Computed properties of Sn3Ge4Si3 (R3m)

The starting structure is that of Ge (Fd-3m), with 3/10 of the Ge replaced by Si and 3/10 of the Ge replaced by Sn in one ordered arrangement.

Method
VASP relaxed the cell in PBEsol, with PBE PAW potentials (Si, Ge_d, Sn_d), a 500 eV cutoff, Gaussian smearing of 0.02 eV. A copy was also relaxed with the machine-learned potential PET-OMat-S.

Computing times, on virtual CPUs of a shared server
Method | k-points | One run
PBEsol (VASP) | 7×7×7 | 5.8 min on 1 CPU
r2SCAN+rVV10 (VASP) | 7×7×7 | 7.2 min on 1 CPU
PET-OMat-S | n/a | under 1 s on 1 CPU
One run is the wall time to compute the 10-atom cell from scratch, at fixed geometry with those k-points, plus any analysis of its bands, orbitals and charges, which differs between methods.

Properties
Property | PBEsol | PET-OMat-S
Formation energy (eV/atom) | 0.101 | 0.105
Volume per atom (Å³) | 25.30 | 26.37
Bulk modulus (GPa) | n/a | 54
Highest TO phonon at Γ (cm⁻¹) | 371 | 361

It has no band gap in PBEsol.

Stability
At 0 K, PBEsol finds no imaginary vibration at the zone centre. In PBEsol it is unstable against its elements.

Structure
The crystal is trigonal (R3m). Its primitive cell in extended XYZ format, in Å:
10
Lattice="3.5957 0 2.076 -3.5957 0 2.076 2.3971 -16.9472 0" pbc="T T T"
Si -1.199 -16.944 2.076
Si -1.199 -9.457 2.076
Si 1.199 -3.5 2.076
Ge 1.199 -13.387 2.076
Ge 3.596 -12.632 2.076
Ge 3.596 -10.162 2.076
Ge 1.199 -5.882 2.076
Sn 1.199 -16.035 2.076
Sn -1.199 -6.863 2.076
Sn 3.596 -2.586 2.076